Relaxed structures: WMoO6

In WMoO6, one O atom in 24 (next to 1 W) was replaced by N or F. All runs used one cell of 32 atoms, in which the atoms and the lattice relaxed.

N substituting for O (next to 1 W) in WMoO6 (P4/nmm), 1 in 24, spin-polarized, relaxed in PBEsol:
{"group": "I4mm", "cell": {"a": 7.493, "c": 15.927}, "sites": [["Mo", "2a", 0, 0, 0.3579], ["Mo", "2a", 0, 0, 0.8571], ["Mo", "4b", 0, 0.5, 0.1433], ["N", "2a", 0, 0, 0.9945], ["O", "2a", 0, 0, 0.2499], ["O", "2a", 0, 0, 0.4989], ["O", "2a", 0, 0, 0.7476], ["O", "4b", 0, 0.5, 0.002], ["O", "4b", 0, 0.5, 0.2519], ["O", "8d", 0, 0.2497, 0.3751], ["O", "8d", 0, 0.2502, 0.8738], ["O", "8d", 0, 0.2506, 0.6261], ["O", "8d", 0, 0.2512, 0.1248], ["W", "2a", 0, 0, 0.107], ["W", "2a", 0, 0, 0.6083], ["W", "4b", 0, 0.5, 0.3927]]}

F substituting for O (next to 1 W) in WMoO6 (P4/nmm), 1 in 24, relaxed in PBEsol:
{"group": "I4mm", "cell": {"a": 7.515, "c": 15.693}, "sites": [["F", "2a", 0, 0, 0.0013], ["Mo", "2a", 0, 0, 0.3647], ["Mo", "2a", 0, 0, 0.8564], ["Mo", "4b", 0, 0.5, 0.1397], ["O", "2a", 0, 0, 0.2467], ["O", "2a", 0, 0, 0.4954], ["O", "2a", 0, 0, 0.7464], ["O", "4b", 0, 0.5, 0.0019], ["O", "4b", 0, 0.5, 0.2507], ["O", "8d", 0, 0.2489, 0.8745], ["O", "8d", 0, 0.2492, 0.3737], ["O", "8d", 0, 0.2495, 0.1249], ["O", "8d", 0, 0.25, 0.6242], ["W", "2a", 0, 0, 0.1267], ["W", "2a", 0, 0, 0.6083], ["W", "4b", 0, 0.5, 0.3901]]}
